Magnetic moments of Mn2TiO5 (Cmcm)

The starting structure is that of Fe2TiO5 (Cmcm), with Fe replaced by Mn.

VASP relaxed the atoms and the lattice in PBE+U, with PBE PAW potentials (O, Ti_pv, Mn_pv), a 520 eV cutoff, Gaussian smearing of 0.05 eV, U = 3.9 eV on Mn d and 7×7×2 k-points along the computed cell's own vectors. r2SCAN was run once at that geometry, with no U, from the same starting spins. The spins are collinear and spin–orbit coupling is left out, so no moment has an orbital part. An atom's moment is the part within a sphere round it, so the atoms' moments needn't add up to the cell's. In a test, such moments on V to Ni lay typically 0.2 to 0.4 μB from measured ordered moments. In a test, a search of spin orders like the one below ended with antiparallel spins for three in four known antiferromagnets, and with parallel ones for seven in eight ferromagnets.

Computing times, on virtual CPUs of a shared Intel Xeon server
Method | k-points | Work | Runs | Total CPU time
PBE+U (VASP) | 7×7×2 | 1 cell of 16 atoms, relaxed | 5 | 93 min
r2SCAN (VASP) | 7×7×2 | 1 cell of 16 atoms, fixed geometry | 1 | 43 min
A total includes any relaxation, mostly from another method's geometry, and further runs for band edges, spin states, other properties or references, whose cells and meshes can differ.

In a metal, r2SCAN tends to overstate moments. The PBE+U formation energy is against the pure elements, each relaxed by the same method but with no U on Mn. It includes the fitted corrections of Wang et al. (2021) that the Materials Project uses: −0.687 eV for each O and −1.668 eV for each Mn. In a test on known compounds, such values lay typically 0.05 eV per atom from measured enthalpies, and over 0.18 in one case of ten. It doesn't show whether the crystal is stable against other compounds.

The crystal is orthorhombic (Cmcm). Its 16-atom cell in extended XYZ format, in Å:
16
Lattice="1.8835 -5.1412 0 1.8835 5.1412 0 0 0 9.8198" pbc="T T T"
O 1.883 -1.822 5.693
O 1.883 1.822 4.127
O 1.883 1.822 0.783
O 1.883 -1.822 9.037
O 1.883 -4.466 6.053
O 1.883 4.466 3.767
O 1.883 2.696 7.365
O 1.883 -2.696 2.455
O 1.883 4.466 1.143
O 1.883 -4.466 8.677
Ti 1.883 -3.18 7.365
Ti 1.883 3.18 2.455
Mn 1.883 -3.732 4.233
Mn 1.883 3.732 5.586
Mn 1.883 3.732 9.143
Mn 1.883 -3.732 0.676

Spin moments in μB, in the same order of atoms:
PBE+U: −0.02 −0.02 −0.02 −0.02 −0.01 −0.01 −0.05 −0.05 −0.01 −0.01 0.10 0.10 3.89 3.89 3.89 3.89
r2SCAN: 0.02 0.02 0.02 0.02 0.01 0.01 −0.03 −0.03 0.01 0.01 0.14 0.14 3.78 3.78 3.78 3.78

Net spin moment of the 16-atom cell: PBE+U gives 16.00 μB, r2SCAN gives 15.99 μB
Formation energy: PBE+U gives −2.519 eV/atom
Volume: PBE+U gives 11.89 Å³ per atom

In PBE+U the state given has parallel spins, and no gap or one of under 0.1 eV. Its spins started with sizes of 0.6 μB on Ti and 5 μB on Mn. The crystal was first relaxed from a start with parallel spins, and two other patterns of signs were then tried at that geometry. The first state is the one given. The nearest other had antiparallel spins that cancel, and lay 4 meV per atom of Mn above it. So small a difference leaves the true order open. The relaxation kept the symmetry of the atoms and their starting spins. Any distortions of under 0.02 Å were then averaged out.